Relaxed structures: CdZn5S3Se3

One point defect at a time was put into CdZn5S3Se3: Zn vacancy (site 3 of 5); S-on-Se antisite (next to 3 Cd and 1 Zn). The perfect cell has 36 atoms. Its lattice was held, and the atoms relaxed.

CdZn5S3Se3 (P3m1), relaxed in r2SCAN (VASP):
{"group": "P3m1", "cell": {"a": 3.946, "c": 19.589}, "sites": [["Cd", "1a", 0, 0, 0.6674], ["S", "1a", 0, 0, 0.4448], ["S", "1b", "1/3", "2/3", 0.2894], ["S", "1c", "2/3", "1/3", 0.1338], ["Se", "1a", 0, 0, 0.8016], ["Se", "1b", "1/3", "2/3", 0.9703], ["Se", "1c", "2/3", "1/3", 0.6055], ["Zn", "1a", 0, 0, 0.3258], ["Zn", "1b", "1/3", "2/3", 0.1704], ["Zn", "1b", "1/3", "2/3", 0.8457], ["Zn", "1c", "2/3", "1/3", 0.0148], ["Zn", "1c", "2/3", "1/3", 0.4806]]}

CdZn5S3Se3 (P3m1), relaxed in PBEsol (VASP):
{"group": "P3m1", "cell": {"a": 3.923, "c": 19.478}, "sites": [["Cd", "1a", 0, 0, 0.3325], ["S", "1a", 0, 0, 0.555], ["S", "1b", "1/3", "2/3", 0.7106], ["S", "1c", "2/3", "1/3", 0.866], ["Se", "1a", 0, 0, 0.1987], ["Se", "1b", "1/3", "2/3", 0.0298], ["Se", "1c", "2/3", "1/3", 0.3943], ["Zn", "1a", 0, 0, 0.6743], ["Zn", "1b", "1/3", "2/3", 0.1546], ["Zn", "1b", "1/3", "2/3", 0.8298], ["Zn", "1c", "2/3", "1/3", 0.5193], ["Zn", "1c", "2/3", "1/3", 0.9851]]}

A neutral Zn vacancy (site 3 of 5) in CdZn5S3Se3 (P3m1), 36-atom cell, spin-polarized, relaxed in r2SCAN (VASP):
{"group": "P31m", "cell": {"a": 6.835, "c": 19.589}, "sites": [["Cd", "3c", 0, 0.6674, 0.3318], ["S", "1a", 0, 0, 0.7117], ["S", "2b", "1/3", "2/3", 0.7101], ["S", "3c", 0, 0.3475, 0.865], ["S", "3c", 0, 0.6671, 0.5563], ["Se", "1a", 0, 0, 0.0272], ["Se", "2b", "1/3", "2/3", 0.0294], ["Se", "3c", 0, 0.3339, 0.3953], ["Se", "3c", 0, 0.6677, 0.1981], ["Zn", "1a", 0, 0, 0.1509], ["Zn", "2b", "1/3", "2/3", 0.1531], ["Zn", "2b", "1/3", "2/3", 0.8304], ["Zn", "3c", 0, 0.3332, 0.5227], ["Zn", "3c", 0, 0.3351, 0.9804], ["Zn", "3c", 0, 0.672, 0.6786]]}

A neutral Zn vacancy (site 3 of 5) in CdZn5S3Se3 (P3m1), 36-atom cell, spin-polarized, relaxed in PBEsol (VASP) (doubtful):
{"group": "P31m", "cell": {"a": 6.796, "c": 19.478}, "sites": [["Cd", "3c", 0, 0.3327, 0.6681], ["S", "1a", 0, 0, 0.2857], ["S", "2b", "1/3", "2/3", 0.2899], ["S", "3c", 0, 0.3331, 0.4436], ["S", "3c", 0, 0.6572, 0.1362], ["Se", "1a", 0, 0, 0.9733], ["Se", "2b", "1/3", "2/3", 0.971], ["Se", "3c", 0, 0.3323, 0.8017], ["Se", "3c", 0, 0.6661, 0.6047], ["Zn", "1a", 0, 0, 0.8492], ["Zn", "2b", "1/3", "2/3", 0.1687], ["Zn", "2b", "1/3", "2/3", 0.847], ["Zn", "3c", 0, 0.3252, 0.3209], ["Zn", "3c", 0, 0.6643, 0.0207], ["Zn", "3c", 0, 0.6668, 0.477]]}

A neutral S-on-Se antisite (next to 3 Cd and 1 Zn) in CdZn5S3Se3 (P3m1), 36-atom cell, relaxed in r2SCAN (VASP):
{"group": "P31m", "cell": {"a": 6.835, "c": 19.589}, "sites": [["Cd", "3c", 0, 0.3231, 0.3349], ["S", "1a", 0, 0, 0.3946], ["S", "1a", 0, 0, 0.8663], ["S", "2b", "1/3", "2/3", 0.8663], ["S", "3c", 0, 0.3317, 0.5537], ["S", "3c", 0, 0.6661, 0.71], ["Se", "2b", "1/3", "2/3", 0.3937], ["Se", "3c", 0, 0.3325, 0.2], ["Se", "3c", 0, 0.6664, 0.0304], ["Zn", "1a", 0, 0, 0.514], ["Zn", "1a", 0, 0, 0.9857], ["Zn", "2b", "1/3", "2/3", 0.5188], ["Zn", "2b", "1/3", "2/3", 0.9855], ["Zn", "3c", 0, 0.3324, 0.6731], ["Zn", "3c", 0, 0.6665, 0.1554], ["Zn", "3c", 0, 0.6666, 0.8293]]}

A neutral S-on-Se antisite (next to 3 Cd and 1 Zn) in CdZn5S3Se3 (P3m1), 36-atom cell, relaxed in PBEsol (VASP):
{"group": "P31m", "cell": {"a": 6.796, "c": 19.478}, "sites": [["Cd", "3c", 0, 0.6777, 0.6651], ["S", "1a", 0, 0, 0.1339], ["S", "1a", 0, 0, 0.6053], ["S", "2b", "1/3", "2/3", 0.134], ["S", "3c", 0, 0.3339, 0.2901], ["S", "3c", 0, 0.6682, 0.4464], ["Se", "2b", "1/3", "2/3", 0.6066], ["Se", "3c", 0, 0.3336, 0.9695], ["Se", "3c", 0, 0.6675, 0.7996], ["Zn", "1a", 0, 0, 0.0145], ["Zn", "1a", 0, 0, 0.4856], ["Zn", "2b", "1/3", "2/3", 0.0147], ["Zn", "2b", "1/3", "2/3", 0.4814], ["Zn", "3c", 0, 0.3334, 0.1706], ["Zn", "3c", 0, 0.3335, 0.8444], ["Zn", "3c", 0, 0.6677, 0.3268]]}
